Relaxed structures: Mg2PdGa8

One point defect at a time was put into Mg2PdGa8: Pd-on-Mg antisite; Ga vacancy (site 2 of 3); Ga interstitial. The perfect cell has 33 atoms. Its lattice was held, and the atoms relaxed.

A neutral Pd-on-Mg antisite in Mg2PdGa8 (P4/mmm), 33-atom cell, relaxed in r2SCAN:
{"group": "Cmm2", "cell": {"a": 5.919, "b": 17.756, "c": 11.092}, "sites": [["Ga", "2b", 0, 0.5, 0.3046], ["Ga", "2b", 0, 0.5, 0.6936], ["Ga", "4c", 0.25, 0.25, 0.1317], ["Ga", "4c", 0.25, 0.25, 0.5079], ["Ga", "4c", 0.25, 0.25, 0.8727], ["Ga", "4e", 0, 0.157, 0.6971], ["Ga", "4e", 0, 0.1664, 0.3056], ["Ga", "8f", 0.2272, 0.4081, 0.5025], ["Ga", "8f", 0.2419, 0.0784, 0.8637], ["Ga", "8f", 0.2499, 0.4166, 0.1379], ["Mg", "2a", 0, 0, 0.3342], ["Mg", "4e", 0, 0.3288, 0.6974], ["Mg", "4e", 0, 0.3297, 0.3156], ["Pd", "2a", 0, 0, 0.0083], ["Pd", "2a", 0, 0, 0.5903], ["Pd", "4e", 0, 0.3362, 0.9981]]}

A neutral Pd-on-Mg antisite in Mg2PdGa8 (P4/mmm), 33-atom cell, relaxed in PBEsol:
{"group": "Cmm2", "cell": {"a": 5.91, "b": 17.731, "c": 11.078}, "sites": [["Ga", "2b", 0, 0.5, 0.3138], ["Ga", "2b", 0, 0.5, 0.6921], ["Ga", "4c", 0.25, 0.25, 0.1257], ["Ga", "4c", 0.25, 0.25, 0.513], ["Ga", "4c", 0.25, 0.25, 0.8596], ["Ga", "4e", 0, 0.1574, 0.6924], ["Ga", "4e", 0, 0.1667, 0.308], ["Ga", "8f", 0.2333, 0.0758, 0.8678], ["Ga", "8f", 0.2336, 0.4111, 0.1366], ["Ga", "8f", 0.246, 0.4172, 0.5004], ["Mg", "2a", 0, 0, 0.3062], ["Mg", "4e", 0, 0.3285, 0.3265], ["Mg", "4e", 0, 0.3361, 0.6913], ["Pd", "2a", 0, 0, 0.0295], ["Pd", "2a", 0, 0, 0.6385], ["Pd", "4e", 0, 0.3344, 0.9837]]}

A neutral Ga vacancy (site 2 of 3) in Mg2PdGa8 (P4/mmm), 33-atom cell, relaxed in r2SCAN:
{"group": "Cmm2", "cell": {"a": 5.919, "b": 17.756, "c": 11.092}, "sites": [["Ga", "2a", 0, 0, 0.2909], ["Ga", "4c", 0.25, 0.25, 0.1516], ["Ga", "4c", 0.25, 0.25, 0.4935], ["Ga", "4c", 0.25, 0.25, 0.8805], ["Ga", "4e", 0, 0.331, 0.7], ["Ga", "4e", 0, 0.3358, 0.322], ["Ga", "8f", 0.2194, 0.0899, 0.8607], ["Ga", "8f", 0.2265, 0.4225, 0.1213], ["Ga", "8f", 0.244, 0.0791, 0.5013], ["Mg", "2b", 0, 0.5, 0.3188], ["Mg", "2b", 0, 0.5, 0.6939], ["Mg", "4e", 0, 0.1593, 0.3127], ["Mg", "4e", 0, 0.1673, 0.6725], ["Pd", "2b", 0, 0.5, 0.9523], ["Pd", "4e", 0, 0.1684, 0.0258]]}

A neutral Ga vacancy (site 2 of 3) in Mg2PdGa8 (P4/mmm), 33-atom cell, relaxed in PBEsol:
{"group": "Cmm2", "cell": {"a": 5.91, "b": 17.731, "c": 11.078}, "sites": [["Ga", "2a", 0, 0, 0.2989], ["Ga", "4c", 0.25, 0.25, 0.1351], ["Ga", "4c", 0.25, 0.25, 0.5055], ["Ga", "4c", 0.25, 0.25, 0.866], ["Ga", "4e", 0, 0.3345, 0.3159], ["Ga", "4e", 0, 0.3346, 0.6948], ["Ga", "8f", 0.2362, 0.0797, 0.8648], ["Ga", "8f", 0.2454, 0.0808, 0.4978], ["Ga", "8f", 0.2461, 0.4159, 0.1309], ["Mg", "2b", 0, 0.5, 0.3134], ["Mg", "2b", 0, 0.5, 0.6828], ["Mg", "4e", 0, 0.16, 0.682], ["Mg", "4e", 0, 0.1677, 0.3183], ["Pd", "2b", 0, 0.5, 0.9973], ["Pd", "4e", 0, 0.1679, 0.0021]]}

A neutral Ga interstitial in Mg2PdGa8 (P4/mmm), 33-atom cell, relaxed in r2SCAN:
{"group": "Cmmm", "cell": {"a": 5.919, "b": 17.756, "c": 11.092}, "sites": [["Ga", "2a", 0, 0, 0], ["Ga", "4f", 0.25, 0.25, 0.5], ["Ga", "4k", 0, 0, 0.2957], ["Ga", "8m", 0.25, 0.25, 0.1351], ["Ga", "8n", 0, 0.3299, 0.317], ["Ga", "8q", 0.242, 0.0818, 0.5], ["Ga", "16r", 0.2333, 0.411, 0.1423], ["Mg", "4l", 0, 0.5, 0.3249], ["Mg", "8n", 0, 0.1661, 0.3194], ["Pd", "2b", 0, 0.5, 0], ["Pd", "4i", 0, 0.1669, 0]]}

A neutral Ga interstitial in Mg2PdGa8 (P4/mmm), 33-atom cell, relaxed in PBEsol:
{"group": "Cmmm", "cell": {"a": 5.91, "b": 17.731, "c": 11.078}, "sites": [["Ga", "2a", 0, 0, 0], ["Ga", "4f", 0.25, 0.25, 0.5], ["Ga", "4k", 0, 0, 0.296], ["Ga", "8m", 0.25, 0.25, 0.1342], ["Ga", "8n", 0, 0.3299, 0.3182], ["Ga", "8q", 0.2429, 0.0814, 0.5], ["Ga", "16r", 0.2322, 0.4104, 0.1411], ["Mg", "4l", 0, 0.5, 0.3222], ["Mg", "8n", 0, 0.1659, 0.3185], ["Pd", "2b", 0, 0.5, 0], ["Pd", "4i", 0, 0.1666, 0]]}
